Relaxed structures: Sr2NiGe

One point defect at a time was put into Sr2NiGe: Ni-on-Ge antisite; Sr vacancy (site 1 of 2). The perfect cell has 28 atoms. Its lattice was held, and the atoms relaxed.

Sr2NiGe (R3m), relaxed in r2SCAN+rVV10:
{"group": "R3m", "cell": {"a": 4.198, "c": 24.422}, "sites": [["Ge", "3a", 0, 0, 0.2497], ["Ni", "3a", 0, 0, 0.5831], ["Sr", "3a", 0, 0, 0.8331], ["Sr", "3a", 0, 0, 0.9998]]}

A neutral Ni-on-Ge antisite in Sr2NiGe (R3m), 28-atom cell, relaxed in r2SCAN:
{"group": "R3", "cell": {"a": 11.17, "c": 24.618}, "sites": [["Ge", "9b", 0.048, 0.2387, 0.9165], ["Ge", "9b", 0.1435, 0.7147, 0.2496], ["Ni", "3a", 0, 0, 0.2495], ["Ni", "3a", 0, 0, 0.5832], ["Ni", "9b", 0.0474, 0.2362, 0.2497], ["Ni", "9b", 0.1447, 0.716, 0.5833], ["Sr", "3a", 0, 0, 0.8341], ["Sr", "3a", 0, 0, 0.999], ["Sr", "9b", 0.0483, 0.2384, 0.5002], ["Sr", "9b", 0.0486, 0.2386, 0.6658], ["Sr", "9b", 0.1466, 0.7128, 0.8353], ["Sr", "9b", 0.1468, 0.7127, 0.9976]]}

A neutral Ni-on-Ge antisite in Sr2NiGe (R3m), 28-atom cell, relaxed in PBEsol:
{"group": "R3", "cell": {"a": 11.074, "c": 24.081}, "sites": [["Ge", "9b", 0.0483, 0.8102, 0.4169], ["Ge", "9b", 0.1427, 0.428, 0.7503], ["Ni", "3a", 0, 0, 0.4166], ["Ni", "3a", 0, 0, 0.7506], ["Ni", "9b", 0.0489, 0.8108, 0.0834], ["Ni", "9b", 0.144, 0.4301, 0.417], ["Sr", "3a", 0, 0, 0.0007], ["Sr", "3a", 0, 0, 0.1664], ["Sr", "9b", 0.0457, 0.8142, 0.6686], ["Sr", "9b", 0.0457, 0.8137, 0.8321], ["Sr", "9b", 0.1432, 0.4276, 0.0002], ["Sr", "9b", 0.1435, 0.4283, 0.1668]]}

A neutral Ni-on-Ge antisite in Sr2NiGe (R3m), 28-atom cell, relaxed in r2SCAN+rVV10:
{"group": "R3", "cell": {"a": 11.108, "c": 24.422}, "sites": [["Ge", "9b", 0.0481, 0.8102, 0.417], ["Ge", "9b", 0.1426, 0.4279, 0.7502], ["Ni", "3a", 0, 0, 0.4168], ["Ni", "3a", 0, 0, 0.7505], ["Ni", "9b", 0.0491, 0.8112, 0.0833], ["Ni", "9b", 0.1447, 0.4308, 0.417], ["Sr", "3a", 0, 0, 0], ["Sr", "3a", 0, 0, 0.1669], ["Sr", "9b", 0.0458, 0.8133, 0.6682], ["Sr", "9b", 0.046, 0.8132, 0.8324], ["Sr", "9b", 0.1433, 0.4282, 0.1674], ["Sr", "9b", 0.1433, 0.428, 0.9999]]}

A neutral Sr vacancy (site 1 of 2) in Sr2NiGe (R3m), 28-atom cell, relaxed in r2SCAN:
{"group": "R3", "cell": {"a": 11.17, "c": 24.618}, "sites": [["Ge", "3a", 0, 0, 0.9643], ["Ge", "9b", 0.0461, 0.2325, 0.6295], ["Ge", "9b", 0.1449, 0.7165, 0.9652], ["Ni", "3a", 0, 0, 0.2989], ["Ni", "9b", 0.0441, 0.239, 0.9647], ["Ni", "9b", 0.1428, 0.7136, 0.2953], ["Sr", "3a", 0, 0, 0.5466], ["Sr", "9b", 0.0508, 0.2382, 0.2153], ["Sr", "9b", 0.052, 0.2437, 0.3796], ["Sr", "9b", 0.1401, 0.713, 0.5495], ["Sr", "9b", 0.1424, 0.718, 0.7129]]}

A neutral Sr vacancy (site 1 of 2) in Sr2NiGe (R3m), 28-atom cell, relaxed in PBEsol:
{"group": "R3", "cell": {"a": 11.074, "c": 24.081}, "sites": [["Ge", "3a", 0, 0, 0.3212], ["Ge", "9b", 0.0507, 0.8121, 0.9875], ["Ge", "9b", 0.1488, 0.4364, 0.3222], ["Ni", "3a", 0, 0, 0.9869], ["Ni", "9b", 0.0472, 0.808, 0.6573], ["Ni", "9b", 0.1377, 0.4279, 0.9874], ["Sr", "3a", 0, 0, 0.7396], ["Sr", "9b", 0.0469, 0.8077, 0.4032], ["Sr", "9b", 0.0507, 0.8089, 0.2391], ["Sr", "9b", 0.1422, 0.4234, 0.5726], ["Sr", "9b", 0.1456, 0.4279, 0.7375]]}

A neutral Sr vacancy (site 1 of 2) in Sr2NiGe (R3m), 28-atom cell, relaxed in r2SCAN+rVV10:
{"group": "R3", "cell": {"a": 11.108, "c": 24.422}, "sites": [["Ge", "3a", 0, 0, 0.3213], ["Ge", "9b", 0.0501, 0.8117, 0.9872], ["Ge", "9b", 0.1472, 0.4344, 0.3228], ["Ni", "3a", 0, 0, 0.9868], ["Ni", "9b", 0.0469, 0.8092, 0.6571], ["Ni", "9b", 0.1385, 0.4278, 0.9876], ["Sr", "3a", 0, 0, 0.7402], ["Sr", "9b", 0.0462, 0.8071, 0.4038], ["Sr", "9b", 0.0515, 0.809, 0.2384], ["Sr", "9b", 0.1416, 0.4227, 0.5717], ["Sr", "9b", 0.1461, 0.4284, 0.738]]}
